Magnetic moments of Gd3Mn4Co7B4 (Cmmm)

The starting structure is that of Gd3Co11B4 (Cmmm), with the Co on one of its sites replaced by Mn.

Method
VASP relaxed the atoms and the lattice in PBE+U, with PBE PAW potentials (B, Mn_pv, Co, Gd), a 520 eV cutoff, Gaussian smearing of 0.1 eV, U = 6 eV on Gd f and 6×6×3 k-points along the computed cell's own vectors. The spins are collinear and spin–orbit coupling is left out, so no moment has an orbital part. An atom's moment is the part within a sphere round it, so the atoms' moments needn't add up to the cell's. In a test, such moments on V to Ni lay typically 0.2 to 0.4 μB from measured ordered moments. In a test, a search of spin orders like the one below ended with antiparallel spins for three in four known antiferromagnets, and with parallel ones for seven in eight ferromagnets.

Computing times, on virtual CPUs of a shared Intel Xeon server
Method | k-points | Work | Runs | Total CPU time
PBE+U (VASP) | 6×6×3 | 1 cell of 18 atoms, relaxed | 7 | 24 h
A total includes any relaxation, mostly from another method's geometry, and further runs for band edges, spin states, other properties or references, whose cells and meshes can differ.

The PBE+U formation energy is against the pure elements, each relaxed by the same method, and has no fitted corrections. In a test on known compounds, such values lay typically 0.05 eV per atom from measured enthalpies, and over 0.18 in one case of ten. It doesn't show whether the crystal is stable against other compounds.

Structure
The crystal is orthorhombic, Cmmm (No. 65), with a = 5.138 Å, b = 8.764 Å, c = 9.987 Å. These and the sites are of the conventional cell, and the computed one has 18 atoms.

Element | Site | Position | Spin moment in PBE+U (μB)
B | 8n | 0, 0.3324, 0.3541 | 0.07
Mn | 8m | 1/4, 1/4, 0.1997 | −2.32
Co | 4l | 0, 1/2, 0.2071 | −0.90
Co | 4i | 0, 0.3342, 0 | −1.48
Co | 4f | 1/4, 1/4, 1/2 | −0.20
Co | 2c | 0, 1/2, 1/2 | −0.24
Gd | 4k | 0, 0, 0.3485 | 6.97
Gd | 2a | 0, 0, 0 | 7.04

Results
Property | Method and value
Net spin moment of the 18-atom cell | PBE+U gives 7.89 μB
Formation energy | PBE+U gives −0.265 eV/atom
Volume | PBE+U gives 12.49 Å³ per atom

In PBE+U the state given has antiparallel spins that don't cancel, and no gap or one of under 0.1 eV. Its spins started with sizes of 4 μB on Mn, 2.5 μB on Co and 7 μB on Gd. The crystal was first relaxed from a start with the spin of Gd opposed to those of the 3d metals, and one other pattern of signs was then tried at that geometry. The first state is the one given. The other had parallel spins, with a net moment of 34.15 μB for this cell, and lay 31 meV per atom of Co, Gd or Mn above it. An order that wasn't tried may lie lower. The relaxation kept the symmetry of the atoms and their starting spins. Any distortions of under 0.02 Å were then averaged out.